Tetragonal LaZn2GeSb from first principles

LaZn2GeSb was derived from LaPd2GeSb (P4/nmm) by replacing Pd by Ag, then replacing Ag by Zn.

Method
r2SCAN: meta-GGA DFT (VASP), gave the structure
PBEsol: plane-wave DFT (VASP), relaxed for itself
PET-OMat-S: machine-learned potential, relaxed for itself

Computing times, on virtual CPUs of a shared Intel Xeon server
Method | k-points | One run
r2SCAN (VASP) | 7×7×3 | 1.9 min on 8 CPUs
PBEsol (VASP) | 7×7×3 | 3 min on 2 CPUs
OFR2 (VASP) | 7×7×3 | 31 min on 2 CPUs
PET-OMat-S | n/a | under 1 s on 1 CPU
One run is the wall time to compute the 10-atom cell from scratch, at fixed geometry with those k-points, plus any analysis of its bands, orbitals and charges, which differs between methods.

The cell's proportions changed by 24% as it relaxed. The density of states is a broadened average over interpolated bands, and can be 20% or more from the value at the Fermi level itself.

Structure
The crystal is tetragonal (P4/nmm). Its primitive cell in POSCAR format:
LaZn2GeSb
1.0
4.792 0 0
0 4.792 0
0 0 9.7617
Ge Zn Sb La
2 4 2 2
Direct
0 0 0.5
0.5 0.5 0.5
0 0 0
0.5 0.5 0
0.5 0 0.5991
0 0.5 0.4009
0.5 0 0.8693
0 0.5 0.1307
0.5 0 0.2684
0 0.5 0.7316

Properties
Formation energy (eV/atom): r2SCAN gives −0.451, PBEsol gives −0.403, PET-OMat-S gives −0.396
Volume per atom (Å³): r2SCAN gives 22.42, PBEsol gives 21.71, PET-OMat-S gives 23.09
Density of states at E_F (states/eV per atom): r2SCAN gives 0.36, PBEsol gives 0.39

It has no band gap in r2SCAN.

Stability
At 0 K, PET-OMat-S finds it unstable against strain.